Relaxed structures: MnO

One point defect at a time was put into MnO: O vacancy; Mn vacancy. The perfect cell has 28 atoms. Its lattice was held, and the atoms relaxed.

MnO (R-3m), spin-polarized, relaxed in PBE (VASP):
{"group": "R-3m", "cell": {"a": 3.183, "c": 7.454}, "sites": [["Mn", "3a", 0, 0, 0], ["O", "3b", 0, 0, 0.5]]}

A neutral O vacancy in MnO (R-3m), 28-atom cell, spin-polarized, relaxed in PBE (VASP):
{"group": "R3", "cell": {"a": 8.423, "c": 14.908}, "sites": [["Mn", "3a", 0, 0, 0.2126], ["Mn", "3a", 0, 0, 0.7159], ["Mn", "9b", 0.0458, 0.8176, 0.8849], ["Mn", "9b", 0.051, 0.8105, 0.3818], ["Mn", "9b", 0.1437, 0.4262, 0.2134], ["Mn", "9b", 0.1511, 0.4386, 0.7103], ["O", "3a", 0, 0, 0.4643], ["O", "9b", 0.0474, 0.8094, 0.1307], ["O", "9b", 0.0526, 0.8093, 0.631], ["O", "9b", 0.1427, 0.4234, 0.9643], ["O", "9b", 0.1428, 0.4288, 0.4646]]}

A neutral Mn vacancy in MnO (R-3m), 28-atom cell, spin-polarized, relaxed in PBE (VASP):
{"group": "R-3", "cell": {"a": 8.423, "c": 14.908}, "sites": [["Mn", "3b", 0, 0, 0.5], ["Mn", "18f", 0.0524, 0.8164, 0.1603], ["Mn", "18f", 0.0547, 0.8052, 0.6714], ["O", "6c", 0, 0, 0.2385], ["O", "18f", 0.0312, 0.7994, 0.414], ["O", "18f", 0.0399, 0.779, 0.9066]]}
